Relaxed structures: HfZrO4

In HfZrO4, a fraction x of the Zr atoms was replaced by Sn. Every composition used one cell of 12 atoms with 2 of these sites, and the atoms and the lattice relaxed.

HfZrO4 (P21), relaxed in PBEsol (VASP):
{"group": "P2_1", "cell": {"a": 5.103, "b": 5.187, "c": 5.269, "beta": 99.58}, "sites": [["Hf", "2a", 0.2771, 0.0437, 0.9584], ["O", "2a", 0.0683, 0.3354, 0.0886], ["O", "2a", 0.0743, 0.159, 0.5914], ["O", "2a", 0.4473, 0.7599, 0.228], ["O", "2a", 0.4483, 0.7438, 0.7331], ["Zr", "2a", 0.2774, 0.4582, 0.4586]]}

Hf2ZrSnO8 (P1), relaxed in r2SCAN (VASP):
12
Lattice="5.1349 0.0736 0.0958 0.0748 5.0937 0.0263 -0.7728 0.0135 5.3387" pbc="T T T"
Hf 3.779 2.795 0.29
O 0.215 1.531 0.705
O 2.086 3.692 1.021
O 2.61 1.154 1.574
O 4.484 3.606 2.13
Zr 1.088 2.43 2.492
Sn 3.471 5.069 3.093
O -0.126 1.046 3.382
O 1.869 3.942 3.788
O 2.229 1.404 4.262
O 4.232 4.201 4.844
Hf 0.687 0.217 5.184

Hf2ZrSnO8 (P1), relaxed in PBE (CP2K):
12
Lattice="5.1744 0.0685 0.1175 0.0698 5.1271 0.0292 -0.7575 0.0168 5.4092" pbc="T T T"
Hf 3.822 2.796 0.311
O 0.204 1.514 0.735
O 2.123 3.713 1.019
O 2.618 1.174 1.613
O 4.54 3.622 2.149
Zr 1.103 2.455 2.538
Sn 3.517 5.103 3.135
O -0.115 1.077 3.461
O 1.881 3.979 3.828
O 2.234 1.429 4.358
O 4.294 4.197 4.922
Hf 0.701 0.215 5.265

HfSnO4 (P21212), relaxed in PBEsol (VASP):
{"group": "P2_12_12", "cell": {"a": 4.867, "b": 5.178, "c": 5.697}, "sites": [["Hf", "2b", 0, 0.5, 0.936], ["O", "4c", 0.2223, 0.1757, 0.8525], ["O", "4c", 0.2321, 0.6744, 0.6514], ["Sn", "2a", 0, 0, 0.5719]]}

HfSnO4 (P21212), relaxed in PBE (CP2K):
{"group": "P2_12_12", "cell": {"a": 4.911, "b": 5.238, "c": 5.787}, "sites": [["Hf", "2a", 0, 0, 0.0627], ["O", "4c", 0.2238, 0.3219, 0.1438], ["O", "4c", 0.2308, 0.8265, 0.3471], ["Sn", "2b", 0, 0.5, 0.4293]]}
